Relaxed structures: PtPd5Si3

Films of PtPd5Si3 with (010) faces were cut to different thicknesses. Each has the bulk's composition, and bare surfaces. Indices refer to the conventional cell of the ordered crystal (Amm2). On the hexagonal axes of the simpler crystal in which Pd and Pt aren't told apart, (010) is of the type {10-10}. The in-plane lattice was held at the bulk's, and all atoms relaxed.

PtPd5Si3 (Amm2), relaxed in PBE (VASP):
{"group": "Amm2", "cell": {"a": 3.575, "b": 11.207, "c": 6.527}, "sites": [["Pd", "2b", 0.5, 0, 0.3888], ["Pd", "4d", 0, 0.1319, 0.1312], ["Pd", "4e", 0.5, 0.2023, 0.813], ["Pt", "2a", 0, 0, 0.7319], ["Si", "2b", 0.5, 0, 0.9941], ["Si", "4d", 0, 0.1661, 0.4984]]}

The (010) surface of PtPd5Si3 (Amm2), 5.6 Å film, relaxed in PBE (VASP):
9
Lattice="6.528 0 0 0 3.5749 0 0 0 17.5363" pbc="T T F"
Pd 4.927 1.787 6.676
Si 6.469 0 6.996
Pd 2.302 0 7.231
Pt 4.742 0 8.768
Pd 0.645 1.787 8.768
Si 3.122 1.787 8.768
Pd 2.302 0 10.305
Si 6.469 0 10.54
Pd 4.927 1.787 10.86

The (010) surface of PtPd5Si3 (Amm2), 11.2 Å film, relaxed in PBE (VASP):
18
Lattice="6.528 0 0 0 3.5749 0 0 0 23.1373" pbc="T T F"
Pd 4.955 1.787 6.72
Si 0.028 0 6.998
Pd 2.439 0 7.196
Pd 0.692 1.787 8.626
Si 3.248 1.787 8.649
Pt 4.937 0 8.898
Pd 2.293 0 10.184
Si 6.46 0 10.698
Pd 4.325 1.787 11.084
Pd 1.061 1.787 12.053
Si 3.196 0 12.439
Pd 5.557 0 12.953
Pt 1.673 0 14.239
Pd 3.956 1.787 14.511
Si 6.512 1.787 14.488
Pd 5.703 0 15.941
Si 3.292 0 16.139
Pd 1.691 1.787 16.418

The (010) surface of PtPd5Si3 (Amm2), 16.8 Å film, relaxed in PBE (VASP):
27
Lattice="6.528 0 0 0 3.5749 0 0 0 28.7382" pbc="T T F"
Pd 5.002 1.787 6.716
Si 0.067 0 6.999
Pd 2.473 0 7.202
Pd 0.729 1.787 8.644
Si 3.284 1.787 8.662
Pt 4.965 0 8.888
Pd 2.325 0 10.194
Si 6.502 0 10.673
Pd 4.335 1.787 11.084
Pd 1.157 1.787 12.09
Si 3.199 0 12.492
Pd 5.606 0 12.897
Pt 1.686 0 14.369
Pd 3.918 1.787 14.369
Si 6.499 1.787 14.369
Pd 5.606 0 15.842
Si 3.199 0 16.246
Pd 1.157 1.787 16.648
Pd 4.335 1.787 17.654
Si 6.502 0 18.066
Pd 2.325 0 18.544
Pt 4.965 0 19.851
Pd 0.729 1.787 20.094
Si 3.284 1.787 20.076
Pd 2.473 0 21.536
Si 0.067 0 21.739
Pd 5.002 1.787 22.022

The (010) surface of PtPd5Si3 (Amm2), 22.4 Å film, relaxed in PBE (VASP):
36
Lattice="6.528 0 0 0 3.5749 0 0 0 34.3392" pbc="T T F"
Pd 5.019 1.787 6.713
Si 0.086 0 6.998
Pd 2.494 0 7.2
Pd 0.748 1.787 8.639
Si 3.302 1.787 8.66
Pt 4.985 0 8.885
Pd 2.343 0 10.193
Si 6.517 0 10.677
Pd 4.362 1.787 11.078
Pd 1.165 1.787 12.081
Si 3.219 0 12.487
Pd 5.62 0 12.903
Pt 1.7 0 14.349
Pd 3.936 1.787 14.381
Si 6.514 1.787 14.379
Pd 5.617 0 15.854
Si 3.217 0 16.225
Pd 1.172 1.787 16.629
Pd 4.436 1.787 17.711
Si 6.481 0 18.115
Pd 2.353 0 18.485
Pt 4.964 0 19.99
Pd 0.672 1.787 19.958
Si 3.25 1.787 19.961
Pd 2.356 0 21.436
Si 6.483 0 21.852
Pd 4.429 1.787 22.258
Pd 1.098 1.787 23.261
Si 3.253 0 23.662
Pd 5.607 0 24.147
Pt 1.72 0 25.454
Si 0.038 1.787 25.679
Pd 4.012 1.787 25.7
Pd 5.758 0 27.14
Si 3.35 0 27.341
Pd 1.755 1.787 27.626
